Relaxed structures: BaCuBiTe3

Films of BaCuBiTe3 with (010) faces were cut to different thicknesses. Each has the bulk's composition, and bare surfaces. Indices refer to the conventional cell of the ordered crystal (P21/m). The in-plane lattice was held at the bulk's, and all atoms relaxed.

The (010) surface of BaCuBiTe3 (P21/m), 4.4 Å film, relaxed in HSE06:
12
Lattice="9.7875 -0.0437 0 -2.1991 9.3085 0 0 0 15.2011" pbc="T T F"
Te -0.706 8.323 6.123
Te 0.579 4.218 6.168
Te 4.715 1.848 6.328
Cu 1.722 8.735 7.005
Bi 7.51 2.961 7.134
Ba 5.784 7.466 7.065
Ba 1.806 1.797 8.136
Bi 0.08 6.302 8.067
Cu 5.869 0.528 8.196
Te 2.876 7.415 8.873
Te 7.011 5.045 9.033
Te 8.297 0.94 9.078

The (010) surface of BaCuBiTe3 (P21/m), 4.4 Å film, relaxed in PBEsol:
12
Lattice="9.5722 0.0021 0 -2.1067 9.2566 0 0 0 15.2011" pbc="T T F"
Te -0.643 8.337 6.068
Te 0.601 4.097 6.155
Te 4.629 1.795 6.259
Ba 5.68 7.522 7.022
Cu 1.701 8.702 7.068
Bi 7.356 2.988 7.201
Bi 0.111 6.269 8
Cu 5.766 0.555 8.133
Ba 1.787 1.735 8.179
Te 2.838 7.462 8.942
Te 6.866 5.16 9.046
Te 8.11 0.92 9.134

The (010) surface of BaCuBiTe3 (P21/m), 4.4 Å film, relaxed in r2SCAN:
12
Lattice="9.7765 -0.0556 0 -2.2075 9.3821 0 0 0 15.2011" pbc="T T F"
Te -0.694 8.43 6.106
Te 0.617 4.253 6.191
Te 4.717 1.796 6.274
Ba 5.761 7.519 7.03
Bi 7.493 2.949 7.144
Cu 1.682 8.81 7.082
Cu 5.889 0.514 8.119
Bi 0.078 6.375 8.057
Ba 1.81 1.806 8.171
Te 2.854 7.529 8.927
Te 6.954 5.072 9.01
Te 8.265 0.895 9.095

The (010) surface of BaCuBiTe3 (P21/m), 8.8 Å film, relaxed in HSE06:
24
Lattice="9.7875 -0.0437 0 -2.1991 9.3085 0 0 0 19.5977" pbc="T T F"
Te 5.213 0.853 6.022
Te -0.587 8.046 6.089
Te -0.299 3.718 6.154
Ba 5.594 7.884 6.735
Cu 1.757 8.213 7.19
Bi 6.997 2.758 7.53
Ba 2.011 1.654 8.019
Bi -0.339 5.978 8.108
Cu 5.539 0.346 8.746
Te 6.641 5.535 8.93
Te 8.407 0.788 9.135
Te 2.948 7.048 9.157
Te 4.645 2.213 10.441
Te -0.814 8.473 10.463
Te 0.952 3.726 10.667
Cu 2.053 8.915 10.852
Bi 7.932 3.282 11.49
Ba 5.582 7.607 11.579
Bi 0.596 6.503 12.067
Cu 5.835 1.048 12.408
Ba 1.999 1.377 12.863
Te 7.892 5.543 13.444
Te 8.18 1.215 13.508
Te 2.379 8.408 13.576

The (010) surface of BaCuBiTe3 (P21/m), 8.8 Å film, relaxed in PBEsol:
24
Lattice="9.5722 0.0021 0 -2.1067 9.2566 0 0 0 19.5977" pbc="T T F"
Te 5.041 0.807 6.128
Te -0.515 7.993 6.122
Te -0.298 3.677 6.198
Ba 5.544 7.882 6.802
Cu 1.723 8.151 7.34
Bi 6.782 2.785 7.61
Ba 1.976 1.636 7.981
Bi -0.25 5.92 8.167
Cu 5.434 0.329 8.774
Te 6.486 5.548 9.017
Te 8.208 0.795 9.209
Te 2.944 7.001 9.238
Te 4.525 2.254 10.36
Te -0.739 8.46 10.389
Te 0.983 3.707 10.581
Cu 2.035 8.926 10.824
Bi 7.72 3.335 11.431
Ba 5.493 7.619 11.617
Bi 0.687 6.47 11.988
Cu 5.746 1.104 12.258
Ba 1.925 1.373 12.795
Te 7.767 5.577 13.399
Te 7.984 1.262 13.475
Te 2.428 8.448 13.47

The (010) surface of BaCuBiTe3 (P21/m), 8.8 Å film, relaxed in r2SCAN:
24
Lattice="9.7765 -0.0556 0 -2.2075 9.3821 0 0 0 19.5977" pbc="T T F"
Te 5.153 0.866 6.057
Te -0.261 3.765 6.133
Te -0.576 8.138 6.085
Ba 5.549 7.941 6.717
Cu 1.713 8.319 7.251
Bi 7.001 2.776 7.515
Ba 2.001 1.687 8.031
Bi -0.328 6.041 8.086
Cu 5.487 0.349 8.744
Te 6.611 5.561 8.903
Te 8.372 0.766 9.124
Te 2.931 7.118 9.146
Te 4.642 2.205 10.451
Te -0.799 8.557 10.473
Te 0.962 3.762 10.695
Cu 2.086 8.974 10.853
Bi 7.901 3.282 11.511
Ba 5.572 7.636 11.567
Bi 0.572 6.547 12.082
Cu 5.86 1.004 12.347
Ba 2.024 1.382 12.88
Te 8.148 1.184 13.513
Te 7.834 5.558 13.465
Te 2.42 8.456 13.54

The (010) surface of BaCuBiTe3 (P21/m), 13.2 Å film, relaxed in HSE06:
36
Lattice="9.7875 -0.0437 0 -2.1991 9.3085 0 0 0 23.9943" pbc="T T F"
Te 5.273 1.023 6.112
Te 0.565 4.06 6.184
Te -0.649 8.225 6.218
Ba 5.553 7.896 6.605
Bi 7.673 2.92 6.939
Cu 1.79 8.286 7.023
Ba 2.258 1.764 8.155
Bi -0.083 6.165 8.233
Te 6.764 5.183 8.62
Cu 5.521 0.382 8.713
Te 3.061 6.992 8.85
Te 8.596 0.983 8.887
Te 4.699 1.861 10.723
Te -0.616 8.229 10.732
Te 0.693 4.063 10.812
Cu 2.129 8.549 10.906
Ba 5.602 7.638 11.117
Bi 7.578 3.071 11.192
Bi 0.016 6.188 12.802
Ba 1.993 1.621 12.878
Cu 5.465 0.709 13.089
Te 6.902 5.196 13.183
Te 8.21 1.03 13.262
Te 2.896 7.398 13.271
Te 4.534 2.267 15.145
Te -1.001 8.276 15.107
Cu 2.073 8.877 15.281
Te 0.831 4.076 15.374
Bi 7.678 3.094 15.761
Ba 5.337 7.495 15.839
Cu 5.804 0.973 16.972
Bi -0.079 6.339 17.056
Ba 2.041 1.363 17.389
Te 8.243 1.034 17.776
Te 7.03 5.199 17.811
Te 2.322 8.236 17.882

The (010) surface of BaCuBiTe3 (P21/m), 13.2 Å film, relaxed in PBEsol:
36
Lattice="9.5722 0.0021 0 -2.1067 9.2566 0 0 0 23.9943" pbc="T T F"
Te 5.114 0.977 6.22
Te 0.506 3.968 6.234
Te -0.589 8.205 6.277
Ba 5.476 7.878 6.713
Bi 7.431 2.92 7.063
Cu 1.76 8.238 7.227
Ba 2.183 1.72 8.234
Bi -0.063 6.111 8.3
Cu 5.449 0.355 8.794
Te 6.543 5.225 8.761
Te 8.348 0.963 9.01
Te 3.039 6.948 8.98
Te 4.603 1.879 10.725
Te -0.52 8.196 10.706
Te 0.76 4.034 10.756
Cu 2.161 8.561 10.954
Bi 7.413 3.136 11.193
Ba 5.536 7.659 11.172
Ba 1.936 1.594 12.822
Bi 0.058 6.117 12.801
Cu 5.311 0.692 13.04
Te 6.712 5.219 13.239
Te 7.991 1.057 13.288
Te 2.868 7.374 13.269
Te 4.433 2.305 15.014
Te -0.877 8.29 14.984
Te 0.928 4.028 15.233
Cu 2.022 8.898 15.2
Bi 7.534 3.142 15.695
Ba 5.288 7.533 15.761
Cu 5.711 1.015 16.767
Bi 0.04 6.333 16.931
Ba 1.996 1.375 17.282
Te 8.06 1.048 17.717
Te 6.966 5.285 17.76
Te 2.357 8.275 17.774

The (010) surface of BaCuBiTe3 (P21/m), 13.2 Å film, relaxed in r2SCAN:
36
Lattice="9.7765 -0.0556 0 -2.2075 9.3821 0 0 0 23.9943" pbc="T T F"
Te 5.212 1.002 6.191
Te 0.554 4.107 6.151
Te -0.657 8.328 6.205
Ba 5.515 7.962 6.616
Bi 7.655 2.927 6.934
Cu 1.714 8.345 7.13
Ba 2.233 1.82 8.168
Bi -0.097 6.232 8.208
Te 6.691 5.196 8.602
Cu 5.373 0.325 8.763
Te 8.597 0.981 8.895
Te 3.037 7.046 8.889
Te 4.687 1.873 10.739
Te -0.575 8.294 10.736
Te 0.717 4.108 10.807
Cu 2.162 8.656 10.94
Ba 5.623 7.695 11.112
Bi 7.569 3.095 11.175
Bi 0.006 6.226 12.819
Ba 1.951 1.626 12.883
Cu 5.413 0.665 13.054
Te 6.858 5.213 13.187
Te 8.15 1.026 13.258
Te 2.888 7.448 13.255
Te 4.538 2.275 15.105
Te -1.022 8.339 15.1
Cu 2.202 8.995 15.231
Te 0.884 4.124 15.392
Bi 7.672 3.089 15.786
Ba 5.342 7.5 15.827
Cu 5.861 0.975 16.864
Bi -0.081 6.394 17.06
Ba 2.06 1.358 17.378
Te 8.232 0.993 17.79
Te 7.021 5.213 17.843
Te 2.362 8.319 17.803
